Hf5AlC2 (P-6m2)

Hf5AlC2 was modelled from Zr5AlC2 (P-6m2; itself made from Nb2AlC by substitution) by replacing Zr by Hf.

Structure relaxed by r2SCAN in our DFT code. Relaxed separately: PBEsol (our DFT code).

Computing times, on virtual CPUs of a shared Intel Xeon server
Method | k-points | One run
r2SCAN (our DFT code) | 14×14×3 | 3.6 min on 1 CPU
PBEsol (our DFT code) | 14×14×3 | 1.7 min on 1 CPU
OFR2 (VASP) | 14×14×3 | not given
SCAN (VASP) | 14×14×3 | not given
HSE06 (our DFT code) | 11×11×3 | 1.7 min on 8 CPUs
HSE12s (our DFT code) | 11×11×3 | 2.9 min on 8 CPUs
One run is the wall time to compute the 8-atom cell from scratch, at fixed geometry with those k-points, plus any analysis of its bands, orbitals and charges, which differs between methods.

The formation energy's elemental references include diamond-cubic C. The resistivity is only the part that phonons cause in a perfect, ordered crystal, by the Boltzmann equation with harmonic phonons and no thermal expansion. In tests, half of 74 compounds measured 1.1 to 2 times r2SCAN's value, or 1.2 to 2.1 times PBEsol's, in part from their defects. A quarter measured more, carbides often several times as much, and a few about a third less than was computed. Spin-orbit coupling is left out, and can matter with Hf: in tests with Ta, W, Re, Ir and Pt, leaving it out put the resistivity 4 to 36% low. The mean over directions is the inverse of the mean conductivity, and is near a polycrystal's value.

The crystal is hexagonal, P-6m2 (No. 187), with a = 3.253 Å, c = 15.014 Å. Its sites are C 2g (0, 0, 0.2381); Al 1e (2/3, 1/3, 0); Hf 1d (1/3, 2/3, 1/2), 2h (1/3, 2/3, 0.1572), 2i (2/3, 1/3, 0.3273).

At 0 K, r2SCAN finds no imaginary vibration in a supercell of 400 atoms.

Property | r2SCAN | PBEsol
Formation energy (eV/atom) | −0.685 | −0.619
Volume per atom (Å³) | 17.19 | 16.81
Resistivity from phonons at 300 K (mean over directions), in μΩ cm | 36.0 | 35.0
Bulk modulus (GPa) | n/a | 142

It has no band gap in r2SCAN, and the states at the Fermi level are mainly Hf d. It has none in HSE06 or HSE12s either.